Relaxed structures: SrCuSeF

Biaxial strain was applied to SrCuSeF in the (001) plane. Positive strain is tensile. The atoms and the rest of the lattice relaxed, so that the only stress is the imposed one.

SrCuSeF (P4/nmm), relaxed in r2SCAN (VASP):
{"group": "P4/nmm", "origin": 2, "cell": {"a": 4.054, "c": 8.849}, "sites": [["Cu", "2a", 0.25, 0.75, 0], ["F", "2b", 0.25, 0.75, 0.5], ["Se", "2c", 0.25, 0.25, 0.1681], ["Sr", "2c", 0.25, 0.25, 0.6613]]}

SrCuSeF (P4/nmm), relaxed in PBEsol+D3(BJ) (VASP):
{"group": "P4/nmm", "origin": 2, "cell": {"a": 3.975, "c": 8.571}, "sites": [["Cu", "2a", 0.25, 0.75, 0], ["F", "2b", 0.25, 0.75, 0.5], ["Se", "2c", 0.25, 0.25, 0.171], ["Sr", "2c", 0.25, 0.25, 0.6645]]}

SrCuSeF (P4/nmm), relaxed in LDA (SIESTA):
{"group": "P4/nmm", "origin": 2, "cell": {"a": 3.98, "c": 8.522}, "sites": [["Cu", "2a", 0.25, 0.75, 0], ["F", "2b", 0.25, 0.75, 0.5], ["Se", "2c", 0.25, 0.25, 0.1734], ["Sr", "2c", 0.25, 0.25, 0.6625]]}

SrCuSeF (P4/nmm), -1.5% biaxial strain in the (001) plane, relaxed in r2SCAN (VASP):
{"group": "P4/nmm", "origin": 2, "cell": {"a": 3.993, "c": 9.004}, "sites": [["Cu", "2a", 0.25, 0.75, 0], ["F", "2b", 0.25, 0.75, 0.5], ["Se", "2c", 0.25, 0.25, 0.1684], ["Sr", "2c", 0.25, 0.25, 0.6614]]}

SrCuSeF (P4/nmm), -1.5% biaxial strain in the (001) plane, relaxed in PBEsol (GPAW):
{"group": "P4/nmm", "origin": 2, "cell": {"a": 3.963, "c": 8.883}, "sites": [["Cu", "2a", 0.25, 0.75, 0], ["F", "2b", 0.25, 0.75, 0.5], ["Se", "2c", 0.25, 0.25, 0.1694], ["Sr", "2c", 0.25, 0.25, 0.6626]]}

SrCuSeF (P4/nmm), -0.75% biaxial strain in the (001) plane, relaxed in r2SCAN (VASP):
{"group": "P4/nmm", "origin": 2, "cell": {"a": 4.024, "c": 8.925}, "sites": [["Cu", "2a", 0.25, 0.75, 0], ["F", "2b", 0.25, 0.75, 0.5], ["Se", "2c", 0.25, 0.25, 0.1683], ["Sr", "2c", 0.25, 0.25, 0.6613]]}

SrCuSeF (P4/nmm), -0.75% biaxial strain in the (001) plane, relaxed in PBEsol (GPAW):
{"group": "P4/nmm", "origin": 2, "cell": {"a": 3.993, "c": 8.805}, "sites": [["Cu", "2a", 0.25, 0.75, 0], ["F", "2b", 0.25, 0.75, 0.5], ["Se", "2c", 0.25, 0.25, 0.1693], ["Sr", "2c", 0.25, 0.25, 0.6626]]}

SrCuSeF (P4/nmm), +0.75% biaxial strain in the (001) plane, relaxed in r2SCAN (VASP):
{"group": "P4/nmm", "origin": 2, "cell": {"a": 4.084, "c": 8.773}, "sites": [["Cu", "2a", 0.25, 0.75, 0], ["F", "2b", 0.25, 0.75, 0.5], ["Se", "2c", 0.25, 0.25, 0.1679], ["Sr", "2c", 0.25, 0.25, 0.6611]]}

SrCuSeF (P4/nmm), +0.75% biaxial strain in the (001) plane, relaxed in PBEsol (GPAW):
{"group": "P4/nmm", "origin": 2, "cell": {"a": 4.054, "c": 8.649}, "sites": [["Cu", "2a", 0.25, 0.75, 0], ["F", "2b", 0.25, 0.75, 0.5], ["Se", "2c", 0.25, 0.25, 0.169], ["Sr", "2c", 0.25, 0.25, 0.6625]]}

SrCuSeF (P4/nmm), +1.5% biaxial strain in the (001) plane, relaxed in r2SCAN (VASP):
{"group": "P4/nmm", "origin": 2, "cell": {"a": 4.115, "c": 8.699}, "sites": [["Cu", "2a", 0.25, 0.75, 0], ["F", "2b", 0.25, 0.75, 0.5], ["Se", "2c", 0.25, 0.25, 0.1677], ["Sr", "2c", 0.25, 0.25, 0.6609]]}

SrCuSeF (P4/nmm), +1.5% biaxial strain in the (001) plane, relaxed in PBEsol (GPAW):
{"group": "P4/nmm", "origin": 2, "cell": {"a": 4.084, "c": 8.571}, "sites": [["Cu", "2a", 0.25, 0.75, 0], ["F", "2b", 0.25, 0.75, 0.5], ["Se", "2c", 0.25, 0.25, 0.1688], ["Sr", "2c", 0.25, 0.25, 0.6623]]}

SrCuSeF (P4/nmm), +1.5% biaxial strain in the (001) plane, relaxed in PBEsol+D3(BJ) (VASP):
{"group": "P4/nmm", "origin": 2, "cell": {"a": 4.035, "c": 8.411}, "sites": [["Cu", "2a", 0.25, 0.75, 0], ["F", "2b", 0.25, 0.75, 0.5], ["Se", "2c", 0.25, 0.25, 0.1709], ["Sr", "2c", 0.25, 0.25, 0.6643]]}

SrCuSeF (P4/nmm), +1.5% biaxial strain in the (001) plane, relaxed in LDA (SIESTA):
{"group": "P4/nmm", "origin": 2, "cell": {"a": 4.039, "c": 8.36}, "sites": [["Cu", "2a", 0.25, 0.75, 0], ["F", "2b", 0.25, 0.75, 0.5], ["Se", "2c", 0.25, 0.25, 0.1732], ["Sr", "2c", 0.25, 0.25, 0.6622]]}

SrCuSeF (P4/nmm), +1.5% biaxial strain in the (001) plane, other dimensions held, relaxed in r2SCAN (VASP):
{"group": "P4/nmm", "origin": 2, "cell": {"a": 4.115, "c": 8.849}, "sites": [["Cu", "2a", 0.25, 0.75, 0], ["F", "2b", 0.25, 0.75, 0.5], ["Se", "2c", 0.25, 0.25, 0.1666], ["Sr", "2c", 0.25, 0.25, 0.6602]]}

SrCuSeF (P4/nmm), +1.5% biaxial strain in the (001) plane, other dimensions held, relaxed in PBEsol (GPAW):
{"group": "P4/nmm", "origin": 2, "cell": {"a": 4.084, "c": 8.727}, "sites": [["Cu", "2a", 0.25, 0.75, 0], ["F", "2b", 0.25, 0.75, 0.5], ["Se", "2c", 0.25, 0.25, 0.1674], ["Sr", "2c", 0.25, 0.25, 0.6615]]}
